Cubic LiAg2 from first principles

This crystal was modelled from NaAg2 (Fd-3m) by replacing Na by Li.

Method
PBE: plane-wave DFT (GPAW), gave the structure
MACE-MPA-0: machine-learned potential, relaxed for itself
vdW-DF-cx: plane-wave DFT (VASP), relaxed for itself

Computing times, on virtual CPUs of a shared server
Method | k-points | One run
PBE (GPAW) | 9×9×9 | 88 s on 2 CPUs
vdW-DF-cx (VASP) | 9×9×9 | not given
r2SCAN+D4 (VASP) | 9×9×9 | not given
MACE-MPA-0 | n/a | under 1 s on 1 CPU
One run is the wall time to compute the 6-atom cell from scratch, at fixed geometry with those k-points, plus any analysis of its bands, orbitals and charges, which differs between methods.

The density of states is a broadened average over interpolated bands, and can be 20% or more from the value at the Fermi level itself.

Structure
The crystal is cubic (Fd-3m). Its primitive cell in JSON:
{"lattice_angstrom": [[0.0, 3.9028, 3.9028], [3.9028, 0.0, 3.9028], [3.9028, 3.9028, 0.0]], "species": ["Li", "Li", "Ag", "Ag", "Ag", "Ag"], "fractional": [[0.75, 0.75, 0.75], [0.5, 0.5, 0.5], [0.125, 0.625, 0.125], [0.125, 0.125, 0.625], [0.625, 0.125, 0.125], [0.125, 0.125, 0.125]]}

Properties
Formation energy (eV/atom): PBE gives −0.098, MACE-MPA-0 gives −0.091
Volume per atom (Å³): PBE gives 19.82, MACE-MPA-0 gives 20.30, vdW-DF-cx gives 18.92
Bulk modulus (GPa): MACE-MPA-0 gives 46
Density of states at E_F (states/eV per atom): PBE gives 0.32, vdW-DF-cx gives 0.32
Shear modulus (GPa): MACE-MPA-0 gives 21
Highest phonon at Γ (cm⁻¹): PBE gives 240, MACE-MPA-0 gives 222

It has no band gap in PBE, and the states at the Fermi level are mainly Ag d and Ag p.

Stability
At 0 K, PBE finds no imaginary vibration at the zone centre, though MACE-MPA-0 finds a vibration that is very soft or unstable.